Crystal record: Zr3TiNb2CN5 (Pm)

Zr3TiNb2CN5 was modelled from Zr3TiNb2N6 (Pm; itself made from ZrN by substitution) by replacing 16.7% of the N by C in an ordered pattern.

The geometry is from PBE (Quantum ESPRESSO, 40 Ry cutoff) under symmetry constraints. Values from the machine-learned potential MACE-MPA-0 follow a separate relaxation.

Computing times, on virtual CPUs of a shared server
Method | k-points | One run
PBE (Quantum ESPRESSO) | 6×9×4 | 2.2 min on 8 CPUs
r2SCAN (VASP) | 6×9×4 | not given
MACE-MPA-0 | n/a | under 1 s on 1 CPU
One run is the wall time to compute the 12-atom cell from scratch, at fixed geometry with those k-points, plus any analysis of its bands, orbitals and charges, which differs between methods.

The density of states is a broadened average over interpolated bands, and can be 20% or more from the value at the Fermi level itself. The formation energy's elemental references include diamond-cubic C.

The crystal is monoclinic (Pm). Its primitive cell in POSCAR format:
Zr3TiNb2CN5
1.0
5.5214 0 -0.0099
0 3.1773 0
-0.0722 0 7.8055
C N Ti Zr Nb
1 5 1 3 2
Direct
0.0058 0 0.0094
0.4968 0.5 0.0039
0.3288 0 0.3249
0.1602 0.5 0.6679
0.8416 0.5 0.3414
0.666 0 0.652
0.1678 0.5 0.1654
0.6691 0 0.1757
0.835 0.5 0.8316
0.3303 0 0.8333
0.0251 0 0.4951
0.4735 0.5 0.4995

Property | Method and value
Formation energy (eV/atom) | PBE gives −1.376, MACE-MPA-0 gives −1.364
Volume per atom (Å³) | PBE gives 11.41, MACE-MPA-0 gives 11.48
Bulk modulus (GPa) | MACE-MPA-0 gives 265
Density of states within 0.4 eV of E_F (states/eV per atom) | PBE gives 0.34

It has no band gap in PBE, and the states at the Fermi level are mainly Nb d and Zr d.

At 0 K, MACE-MPA-0 finds a vibration that is very soft or unstable. Its PBE energy of mixing from Zr3TiNb2N6 and Zr3TiNb2C6 in the Pm structure is +4 meV/atom.